Relaxed structures: LiMgAs

Superlattices of LiMgAs and LiMgBi were built with (100) interfaces. Each has n planes of As and then n of Bi, and n was varied. Indices refer to the conventional cell of the ordered crystal (P4/nmm). Each stands free: its atoms and lattice relaxed, so the two kinds of layer share one in-plane lattice. The two pure crystals are given unstrained, in the same structure.

Li2Mg2BiAs (P21/m), 4 + 4 superlattice, relaxed in PBEsol:
{"group": "P2_1/m", "cell": {"a": 7.048, "b": 4.042, "c": 16.761, "beta": 90.43}, "sites": [["As", "2e", 0.2536, 0.75, 0.8259], ["As", "2e", 0.2573, 0.75, 0.0576], ["Bi", "2e", 0.2573, 0.75, 0.302], ["Bi", "2e", 0.2578, 0.75, 0.5711], ["Li", "2e", 0.0006, 0.25, 0.058], ["Li", "2e", 0.0039, 0.25, 0.8283], ["Li", "2e", 0.0116, 0.75, 0.4346], ["Li", "2e", 0.0173, 0.75, 0.7045], ["Mg", "2e", 0.335, 0.25, 0.7128], ["Mg", "2e", 0.3362, 0.25, 0.4374], ["Mg", "2e", 0.3541, 0.25, 0.9424], ["Mg", "2e", 0.3615, 0.25, 0.1667]]}
